NbVCr4 (F-43m)

NbVCr4 was derived from NbCr2 (Fd-3m) by making a 1 + 1 superlattice of Nb and V (001) planes.

The geometry is from r2SCAN (VASP, 500 eV cutoff) under symmetry constraints. Single-point runs followed with the hybrid HSE06 (VASP). Values from PBEsol (VASP) and the machine-learned potential SevenNet-l3i5 follow a separate relaxation.

Computing times, on virtual CPUs of a shared Intel Xeon server
Method | k-points | One run
r2SCAN (VASP) | 11×11×11 | 3.8 min on 1 CPU
PBEsol (VASP) | 11×11×11 | 98 s on 1 CPU
revTPSS (VASP) | 11×11×11 | 5 min on 1 CPU
HSE06 (VASP) | 10×10×10 | 58 min on 16 CPUs
SevenNet-l3i5 | n/a | under 1 s on 1 CPU
One run is the wall time to compute the 6-atom cell from scratch, at fixed geometry with those k-points, plus any analysis of its bands, orbitals and charges, which differs between methods. HSE06 (VASP) takes its exact exchange from every second k-point along each axis.

The properties listed below are for a state with no moment on Cr. Optical values are for the mean permittivity over polarisations, from direct transitions, broadened by 0.1 eV or more, and lack excitons, local fields and phonons. They have a k-mesh of their own (18×18×18), which can leave them a few per cent off. Free electrons have Gaussian fillings of 0.2 eV here, and an assumed damping of 0.1 eV. In tests on known metals, the reflectance of orange or red light was typically 5 points off, but up to 30 in coloured ones such as copper and gold. In tests on known crystals, the index and extinction at 193 nm were typically 0.1 off, and at times 0.6. HSE06 tends to make a metal's bands too wide and its moments too large, so a GGA is often nearer to measurement. The density of states is a broadened average over interpolated bands, and can be 20% or more from the value at the Fermi level itself.

The crystal is cubic (F-43m). Its primitive cell in extended XYZ format, in Å:
6
Lattice="4.7941 0 0 0 4.7941 0 2.397 -2.397 3.3899" pbc="T T T"
Cr 3.598 0 0.846
Cr 2.397 -1.201 2.544
Cr 1.196 0 0.846
Cr 2.397 1.201 2.544
V 4.794 2.397 1.695
Nb 2.397 2.397 0

Property | Method and value
Formation energy (eV/atom) | r2SCAN gives 0.201, PBEsol gives 0.016, SevenNet-l3i5 gives −0.035
Volume per atom (Å³) | r2SCAN gives 12.99, PBEsol gives 12.82, SevenNet-l3i5 gives 13.00
Reflectance at 589 nm (%) | r2SCAN gives 66.9, PBEsol gives 68.2
Refractive index at 589 nm | r2SCAN gives 4.95, PBEsol gives 4.67
Extinction coefficient at 193 nm | r2SCAN gives 2.74, PBEsol gives 2.73
Bulk modulus (GPa) | SevenNet-l3i5 gives 183
Density of states within 0.4 eV of E_F (states/eV per atom) | r2SCAN gives 1.11, HSE06 gives 0.72, PBEsol gives 1.20

It has no band gap in r2SCAN, and the states at the Fermi level are mainly Cr d and V d. It has none in HSE06 either. In GPAW, PBEsol gives a refractive index at 589 nm of 4.28 (while in VASP it gives 4.67).

At 0 K, SevenNet-l3i5 finds no imaginary vibration in a supercell of 48 atoms. In r2SCAN it is unstable against its elements.